Relaxed structures: Rh4Cu5

One point defect at a time was put into Rh4Cu5: Cu vacancy (next to 4 Cu and 8 Rh); Cu-on-Rh antisite; N interstitial. The perfect cell has 27 atoms. Its lattice was held, and the atoms relaxed.

Rh4Cu5 (I4/mmm), relaxed in r2SCAN+rVV10+SOC:
{"group": "I4/mmm", "cell": {"a": 7.836, "c": 3.66}, "sites": [["Cu", "2a", 0, 0, 0], ["Cu", "8i", 0, 0.3379, 0], ["Rh", "8h", 0.1662, 0.1662, 0.5]]}

A neutral Cu vacancy (next to 4 Cu and 8 Rh) in Rh4Cu5 (I4/mmm), 27-atom cell, relaxed in r2SCAN:
{"group": "I4/mmm", "cell": {"a": 7.861, "c": 11.031}, "sites": [["Cu", "4e", 0, 0, 0.3336], ["Cu", "8i", 0, 0.3361, 0], ["Cu", "16n", 0, 0.3374, 0.3333], ["Rh", "8h", 0.1672, 0.1672, 0.5], ["Rh", "16m", 0.1647, 0.1647, 0.1651]]}

A neutral Cu vacancy (next to 4 Cu and 8 Rh) in Rh4Cu5 (I4/mmm), 27-atom cell, relaxed in PBEsol:
{"group": "I4/mmm", "cell": {"a": 7.822, "c": 10.987}, "sites": [["Cu", "4e", 0, 0, 0.3332], ["Cu", "8i", 0, 0.3357, 0], ["Cu", "16n", 0, 0.3369, 0.3332], ["Rh", "8h", 0.167, 0.167, 0.5], ["Rh", "16m", 0.1646, 0.1646, 0.1648]]}

A neutral Cu vacancy (next to 4 Cu and 8 Rh) in Rh4Cu5 (I4/mmm), 27-atom cell, relaxed in r2SCAN+rVV10+SOC:
{"group": "I4/mmm", "cell": {"a": 7.836, "c": 10.98}, "sites": [["Cu", "4e", 0, 0, 0.3333], ["Cu", "8i", 0, 0.3367, 0], ["Cu", "16n", 0, 0.3376, 0.3332], ["Rh", "8h", 0.167, 0.167, 0.5], ["Rh", "16m", 0.1646, 0.1646, 0.1648]]}

A neutral Cu-on-Rh antisite in Rh4Cu5 (I4/mmm), 27-atom cell, relaxed in r2SCAN:
{"group": "Fmm2", "cell": {"a": 11.031, "b": 11.117, "c": 11.117}, "sites": [["Cu", "4a", 0, 0, 0.0012], ["Cu", "4a", 0, 0, 0.3323], ["Cu", "8c", 0, 0.1642, 0.171], ["Cu", "8c", 0, 0.1691, 0.8314], ["Cu", "8d", 0.1618, 0, 0.4969], ["Cu", "16e", 0.1652, 0.1666, 0.3316], ["Cu", "16e", 0.166, 0.1707, 0.6693], ["Rh", "4a", 0, 0, 0.6662], ["Rh", "8c", 0, 0.1693, 0.5023], ["Rh", "8d", 0.167, 0, 0.8331], ["Rh", "8d", 0.1708, 0, 0.1649], ["Rh", "16e", 0.1679, 0.1654, 0.9994]]}

A neutral Cu-on-Rh antisite in Rh4Cu5 (I4/mmm), 27-atom cell, relaxed in PBEsol:
{"group": "Fmm2", "cell": {"a": 10.987, "b": 11.062, "c": 11.062}, "sites": [["Cu", "4a", 0, 0, 0.0014], ["Cu", "4a", 0, 0, 0.3324], ["Cu", "8c", 0, 0.1641, 0.1707], ["Cu", "8c", 0, 0.169, 0.8316], ["Cu", "8d", 0.1619, 0, 0.4969], ["Cu", "16e", 0.1654, 0.1665, 0.3317], ["Cu", "16e", 0.1659, 0.1705, 0.6691], ["Rh", "4a", 0, 0, 0.666], ["Rh", "8c", 0, 0.1694, 0.5024], ["Rh", "8d", 0.1669, 0, 0.8334], ["Rh", "8d", 0.1711, 0, 0.1647], ["Rh", "16e", 0.1679, 0.1654, 0.9994]]}

A neutral Cu-on-Rh antisite in Rh4Cu5 (I4/mmm), 27-atom cell, relaxed in r2SCAN+rVV10+SOC:
{"group": "Fmm2", "cell": {"a": 10.98, "b": 11.081, "c": 11.081}, "sites": [["Cu", "4a", 0, 0, 0.0014], ["Cu", "4a", 0, 0, 0.3323], ["Cu", "8c", 0, 0.1645, 0.1711], ["Cu", "8c", 0, 0.1693, 0.8313], ["Cu", "8d", 0.1621, 0, 0.4968], ["Cu", "16e", 0.1653, 0.1668, 0.3314], ["Cu", "16e", 0.166, 0.1708, 0.6694], ["Rh", "4a", 0, 0, 0.6662], ["Rh", "8c", 0, 0.1688, 0.502], ["Rh", "8d", 0.1668, 0, 0.8332], ["Rh", "8d", 0.1706, 0, 0.165], ["Rh", "16e", 0.1678, 0.1655, 0.9995]]}

A neutral N interstitial in Rh4Cu5 (I4/mmm), 27-atom cell, relaxed in r2SCAN:
{"group": "I4/mmm", "cell": {"a": 7.861, "c": 11.031}, "sites": [["Cu", "2a", 0, 0, 0], ["Cu", "4e", 0, 0, 0.3286], ["Cu", "8i", 0, 0.3378, 0], ["Cu", "16n", 0, 0.3414, 0.3323], ["N", "2b", 0, 0, 0.5], ["Rh", "8h", 0.1766, 0.1766, 0.5], ["Rh", "16m", 0.1652, 0.1652, 0.1687]]}

A neutral N interstitial in Rh4Cu5 (I4/mmm), 27-atom cell, relaxed in PBEsol:
{"group": "I4/mmm", "cell": {"a": 7.822, "c": 10.987}, "sites": [["Cu", "2a", 0, 0, 0], ["Cu", "4e", 0, 0, 0.3288], ["Cu", "8i", 0, 0.3372, 0], ["Cu", "16n", 0, 0.3409, 0.3323], ["N", "2b", 0, 0, 0.5], ["Rh", "8h", 0.1763, 0.1763, 0.5], ["Rh", "16m", 0.1652, 0.1652, 0.1687]]}

A neutral N interstitial in Rh4Cu5 (I4/mmm), 27-atom cell, relaxed in r2SCAN+rVV10+SOC:
{"group": "I4/mmm", "cell": {"a": 7.836, "c": 10.98}, "sites": [["Cu", "2a", 0, 0, 0], ["Cu", "4e", 0, 0, 0.3285], ["Cu", "8i", 0, 0.3381, 0], ["Cu", "16n", 0, 0.3416, 0.3323], ["N", "2b", 0, 0, 0.5], ["Rh", "8h", 0.1766, 0.1766, 0.5], ["Rh", "16m", 0.1652, 0.1652, 0.1687]]}
